V2AlGaO6 (R3)

This crystal was derived from VAlO3 (R-3) by replacing 50% of the Al by Ga in an ordered pattern.

Quantum ESPRESSO relaxed the cell in PBEsol, with GBRV 1.5 ultrasoft PBEsol pseudopotentials, cutoffs of 50 Ry for the orbitals and 400 Ry for the density, and Gaussian smearing of 0.1 eV. That geometry also served for r2SCAN (VASP). A copy was also relaxed with the machine-learned potential SevenNet-0.

Computing times, on virtual CPUs of a shared server
Method | k-points | One run
PBEsol (Quantum ESPRESSO) | 7×7×7 | 2.2 min on 8 CPUs
r2SCAN (VASP) | 7×7×7 | not given
SevenNet-0 | n/a | under 1 s on 1 CPU
One run is the wall time to compute the 10-atom cell from scratch, at fixed geometry with those k-points, plus any analysis of its bands, orbitals and charges, which differs between methods.

The density of states is a broadened average over interpolated bands, and can be 20% or more from the value at the Fermi level itself. The orbitals' densities at the program's own Fermi level add up to more than the PBEsol density of states. Two such values in three are over 10% too low, and some by half. PBEsol often misses the gap of magnetic compounds like this one. Bulk V2AlGaO6 was computed with parallel spins. At its relaxed geometry under PBEsol, one antiparallel start ends about 80 meV per magnetic atom higher, and no other order was tried.

data_V2AlGaO6
_symmetry_space_group_name_H-M 'R3'
_symmetry_Int_Tables_number 146
_cell_length_a 4.907
_cell_length_b 4.907
_cell_length_c 13.685
_cell_angle_alpha 90
_cell_angle_beta 90
_cell_angle_gamma 120
loop_
_atom_site_label
_atom_site_fract_x
_atom_site_fract_y
_atom_site_fract_z
O1 0.6524 0.0129 0.082
O2 0.3033 0.0054 0.2539
Ga1 0 0 0.645
Al1 0 0 0.3505
V1 0 0 0.846
V2 0 0 0.1507

Property | Method and value
Formation energy (eV/atom) | PBEsol gives −2.374
Spin moment per atom (μB) | PBEsol gives 0.40, r2SCAN gives 0.40
Volume per atom (Å³) | PBEsol gives 9.51, SevenNet-0 gives 10.05
Bulk modulus (GPa) | SevenNet-0 gives 191
Density of states within 0.4 eV of E_F (states/eV per atom) | PBEsol gives 0.39, r2SCAN gives 0.20

It has no band gap in PBEsol, and the states at the Fermi level are mainly V d.

At 0 K, SevenNet-0 finds no imaginary vibration in a supercell of 80 atoms.